Computed properties of Sn4S6TeSe (R3m)

Sn4S6TeSe was built from Sn2S3Se (R-3m; itself made from SnS2 by substitution) by replacing 50% of the Se by Te in an ordered pattern.

Structure relaxed by PBEsol in our DFT code. Also run on that structure: the hybrid B3LYP (our DFT code) and r2SCAN+rVV10 (VASP). Relaxed separately: the machine-learned potential PET-OMAD-S.

Computing times, on virtual CPUs of a shared Intel Xeon (Granite Rapids) server
Method | k-points | One run
PBEsol (our DFT code) | 5×5×5 | 2.6 min on 1 CPU
r2SCAN+rVV10 (VASP) | 5×5×5 | not given
B3LYP (our DFT code) | 3×3×3 | 3.7 min on 2 CPUs
PET-OMAD-S | n/a | under 1 s on 1 CPU
One run is the wall time to compute the 12-atom cell from scratch, at fixed geometry with those k-points, plus any analysis of its bands, orbitals and charges, which differs between methods.

Spin-orbit coupling is left out of the properties listed below, though the crystal holds Te. The formation energy's elemental references include the S8 molecule.

The crystal is trigonal (R3m). Its primitive cell in extended XYZ format, in Å:
12
Lattice="3.7974 2.1924 5.9446 -3.7974 2.1924 5.9446 0 -4.3848 5.9446" pbc="T T T"
S 1.994 -1.151 10.397
S 0 2.302 10.397
S -1.994 -1.151 10.397
S -1.983 1.145 7.484
S 0 -2.29 7.484
S 1.983 1.145 7.484
Te 0 0 13.023
Se 0 0 4.598
Sn -1.886 1.089 2.986
Sn 0 -2.178 2.986
Sn 1.886 1.089 2.986
Sn 0 0 0.03

At 0 K, PBEsol finds no imaginary vibration at the zone centre. Its PBEsol energy of mixing from Sn2S3Se and Sn2S3Te in the R-3m structure is +3 meV/atom.

Property | Method and value
Band gap (eV) | PBEsol gives 0.17, B3LYP gives 1.20, r2SCAN+rVV10 gives 0.42
Formation energy (eV/atom) | PBEsol gives −0.373, PET-OMAD-S gives −0.368
Volume per atom (Å³) | PBEsol gives 24.75, PET-OMAD-S gives 24.40
Bulk modulus (GPa) | PBEsol gives 39, PET-OMAD-S gives 37
Harmonic-mean electron mass (m_e) | r2SCAN+rVV10 gives 0.373
Harmonic-mean hole mass (m_e) | r2SCAN+rVV10 gives 0.81

The PBEsol gap is so narrow that the bands may be crossed or inverted.